Computed properties of MgPb2Sn3Se6 (C2/m)

MgPb2Sn3Se6 was modelled from MgPb2Sn3Te6 (C2/m) by replacing Te by Se.

How was it computed?
We optimised the atoms and lattice with plane-wave PBEsol in VASP, keeping the symmetry. We then ran G0W0@HSE06 (VASP) on the result. For comparison we relaxed it with the machine-learned potential PET-OMat-S.

Computing times, on virtual CPUs of a shared Intel Xeon server
Method | k-points | One run
PBEsol (VASP) | 6×3×6 | not given
r2SCAN (GPAW) | 6×3×6 | 33 min on 8 CPUs
TASK (GPAW) | 6×3×6 | 25 min on 8 CPUs
CAM-B3LYP (VASP) | 3×2×3 | not given
HSE06 (VASP) | 3×2×3 | not given
G0W0@HSE06 (VASP) | 2×1×2 | not given
evGW@r2SCAN (VASP) | 2×1×2 | not given
PET-OMat-S | n/a | under 1 s on 1 CPU
One run is the wall time to compute the 12-atom cell from scratch, at fixed geometry with those k-points, plus any analysis of its bands, orbitals and charges, which differs between methods.

The G0W0@HSE06 gap is rough, as its basis and k-mesh aren't fully converged. Spin-orbit coupling is left out of the properties listed below, though the crystal holds Pb.

What does the calculation predict?
Band gap (eV): PBEsol gives 0.16, G0W0@HSE06 gives 0.48
Formation energy (eV/atom): PBEsol gives −0.582, PET-OMat-S gives −0.587
Volume per atom (Å³): PBEsol gives 26.33, PET-OMat-S gives 27.82
Bulk modulus (GPa): PET-OMat-S gives 40

evGW@r2SCAN tends to overestimate gaps. The self-consistent evGW@r2SCAN in the program VASP gives a band gap of 0.35 eV. TASK in the program GPAW disagrees on the band gap, giving 0.97 eV.

What is known of its stability?
At 0 K, PET-OMat-S finds it unstable, with imaginary vibration at the zone centre (down to 28i cm⁻¹).

Where are the atoms?
The crystal is monoclinic (C2/m). Its primitive cell in extended XYZ format, in Å:
12
Lattice="0 4.2052 0 -1.9246 0 8.2122 9.1486 -2.1026 -0.0031" pbc="T T T"
Mg 0 0 0
Sn -0.962 0 4.106
Sn 5.84 0 1.339
Sn 1.384 2.103 6.87
Se 2.666 0 0.596
Se 4.558 2.103 7.613
Se 1.868 0 4.836
Se 5.356 2.103 3.373
Se 8.632 0 1.895
Se -1.408 2.103 6.314
Pb 4.842 0 5.492
Pb 2.382 2.103 2.717